Relaxed structures: Si5C2Sn3

A uniaxial stress strained Si5C2Sn3 along [010]. Positive strain is tensile. Indices refer to the conventional cell of the ordered crystal (Cm). The atoms and the rest of the lattice relaxed, so that the only stress is the imposed one.

Si5C2Sn3 (Cm), relaxed in PBEsol (VASP):
{"group": "Cm", "cell": {"a": 13.56, "b": 3.269, "c": 9.996, "beta": 123.27}, "sites": [["C", "2a", 0.143, 0.5, 0.1588], ["C", "2a", 0.3766, 0, 0.3974], ["Si", "2a", 0.0104, 0, 0.755], ["Si", "2a", 0.1081, 0.5, 0.9515], ["Si", "2a", 0.1244, 0, 0.4458], ["Si", "2a", 0.2152, 0, 0.2751], ["Si", "2a", 0.4561, 0.5, 0.4777], ["Sn", "2a", 0.2909, 0.5, 0.6624], ["Sn", "2a", 0.2917, 0.5, 0.9399], ["Sn", "2a", 0.4836, 0, 0.1864]]}

Si5C2Sn3 (Cm), -1% uniaxial strain along [010], relaxed in r2SCAN (VASP):
{"group": "Cm", "cell": {"a": 13.673, "b": 3.279, "c": 10.037, "beta": 123.84}, "sites": [["C", "2a", 0.1237, 0.5, 0.6023], ["C", "2a", 0.3562, 0, 0.8435], ["Si", "2a", 0.0445, 0, 0.5209], ["Si", "2a", 0.2833, 0.5, 0.7268], ["Si", "2a", 0.3771, 0.5, 0.554], ["Si", "2a", 0.3913, 0, 0.0512], ["Si", "2a", 0.4936, 0.5, 0.2456], ["Sn", "2a", 0.0126, 0.5, 0.8147], ["Sn", "2a", 0.2058, 0, 0.0554], ["Sn", "2a", 0.2118, 0, 0.3356]]}

Si5C2Sn3 (Cm), -1% uniaxial strain along [010], relaxed in PBEsol (VASP):
{"group": "Cm", "cell": {"a": 13.547, "b": 3.235, "c": 10.021, "beta": 122.84}, "sites": [["C", "2a", 0.1237, 0.5, 0.6026], ["C", "2a", 0.357, 0, 0.8411], ["Si", "2a", 0.0437, 0, 0.5222], ["Si", "2a", 0.2849, 0.5, 0.7244], ["Si", "2a", 0.3748, 0.5, 0.5539], ["Si", "2a", 0.3922, 0, 0.0477], ["Si", "2a", 0.4885, 0.5, 0.2445], ["Sn", "2a", 0.0173, 0.5, 0.8134], ["Sn", "2a", 0.2077, 0, 0.3372], ["Sn", "2a", 0.2101, 0, 0.0631]]}

Si5C2Sn3 (Cm), +1% uniaxial strain along [010], relaxed in r2SCAN (VASP) (doubtful: the k-mesh, or the interpolation on it, may be too coarse):
{"group": "Cm", "cell": {"a": 13.693, "b": 3.345, "c": 10.0, "beta": 124.65}, "sites": [["C", "2a", 0.123, 0.5, 0.6012], ["C", "2a", 0.3558, 0, 0.8445], ["Si", "2a", 0.0443, 0, 0.5191], ["Si", "2a", 0.2827, 0.5, 0.7303], ["Si", "2a", 0.3789, 0.5, 0.5528], ["Si", "2a", 0.3929, 0, 0.0552], ["Si", "2a", 0.4946, 0.5, 0.245], ["Sn", "2a", 0.0096, 0.5, 0.8129], ["Sn", "2a", 0.2042, 0, 0.0521], ["Sn", "2a", 0.214, 0, 0.3369]]}

Si5C2Sn3 (Cm), +1% uniaxial strain along [010], relaxed in PBEsol (VASP):
{"group": "Cm", "cell": {"a": 13.569, "b": 3.3, "c": 9.977, "beta": 123.59}, "sites": [["C", "2a", 0.1433, 0.5, 0.1588], ["C", "2a", 0.3769, 0, 0.3977], ["Si", "2a", 0.0095, 0, 0.7547], ["Si", "2a", 0.1082, 0.5, 0.9508], ["Si", "2a", 0.1238, 0, 0.4456], ["Si", "2a", 0.2153, 0, 0.2746], ["Si", "2a", 0.4559, 0.5, 0.4777], ["Sn", "2a", 0.2896, 0.5, 0.6616], ["Sn", "2a", 0.293, 0.5, 0.9418], ["Sn", "2a", 0.4845, 0, 0.1867]]}

Si5C2Sn3 (Cm), +2% uniaxial strain along [010], relaxed in r2SCAN (VASP) (doubtful: the k-mesh, or the interpolation on it, may be too coarse):
{"group": "Cm", "cell": {"a": 13.718, "b": 3.378, "c": 9.994, "beta": 125.21}, "sites": [["C", "2a", 0.1445, 0.5, 0.154], ["C", "2a", 0.3774, 0, 0.4], ["Si", "2a", 0.0047, 0, 0.7561], ["Si", "2a", 0.1053, 0.5, 0.9407], ["Si", "2a", 0.1194, 0, 0.4495], ["Si", "2a", 0.2183, 0, 0.2651], ["Si", "2a", 0.4559, 0.5, 0.4833], ["Sn", "2a", 0.2849, 0.5, 0.6629], ["Sn", "2a", 0.2964, 0.5, 0.9498], ["Sn", "2a", 0.4932, 0, 0.1886]]}

Si5C2Sn3 (Cm), +2% uniaxial strain along [010], relaxed in PBEsol (VASP):
{"group": "Cm", "cell": {"a": 13.574, "b": 3.333, "c": 9.958, "beta": 123.86}, "sites": [["C", "2a", 0.1228, 0.5, 0.6023], ["C", "2a", 0.3564, 0, 0.8412], ["Si", "2a", 0.0442, 0, 0.5223], ["Si", "2a", 0.2846, 0.5, 0.7261], ["Si", "2a", 0.3768, 0.5, 0.5544], ["Si", "2a", 0.3918, 0, 0.0501], ["Si", "2a", 0.4914, 0.5, 0.2455], ["Sn", "2a", 0.0146, 0.5, 0.8127], ["Sn", "2a", 0.2059, 0, 0.0564], ["Sn", "2a", 0.2116, 0, 0.3392]]}

Si5C2Sn3 (Cm), +2% uniaxial strain along [010], other dimensions held, relaxed in r2SCAN (VASP) (doubtful: the k-mesh, or the interpolation on it, may be too coarse):
{"group": "Cm", "cell": {"a": 13.677, "b": 3.378, "c": 10.021, "beta": 124.13}, "sites": [["C", "2a", 0.1455, 0.5, 0.1542], ["C", "2a", 0.3764, 0, 0.4007], ["Si", "2a", 0.0051, 0, 0.7567], ["Si", "2a", 0.1065, 0.5, 0.9421], ["Si", "2a", 0.1196, 0, 0.4478], ["Si", "2a", 0.2181, 0, 0.2663], ["Si", "2a", 0.4546, 0.5, 0.4828], ["Sn", "2a", 0.2841, 0.5, 0.6614], ["Sn", "2a", 0.2978, 0.5, 0.9495], ["Sn", "2a", 0.4924, 0, 0.1885]]}

Si5C2Sn3 (Cm), +2% uniaxial strain along [010], other dimensions held, relaxed in PBEsol (VASP):
{"group": "Cm", "cell": {"a": 13.561, "b": 3.333, "c": 9.999, "beta": 123.26}, "sites": [["C", "2a", 0.1234, 0.5, 0.6009], ["C", "2a", 0.3556, 0, 0.8415], ["Si", "2a", 0.045, 0, 0.5216], ["Si", "2a", 0.2844, 0.5, 0.7268], ["Si", "2a", 0.3772, 0.5, 0.555], ["Si", "2a", 0.3915, 0, 0.0501], ["Si", "2a", 0.4911, 0.5, 0.2445], ["Sn", "2a", 0.0144, 0.5, 0.8127], ["Sn", "2a", 0.205, 0, 0.0567], ["Sn", "2a", 0.2123, 0, 0.3402]]}
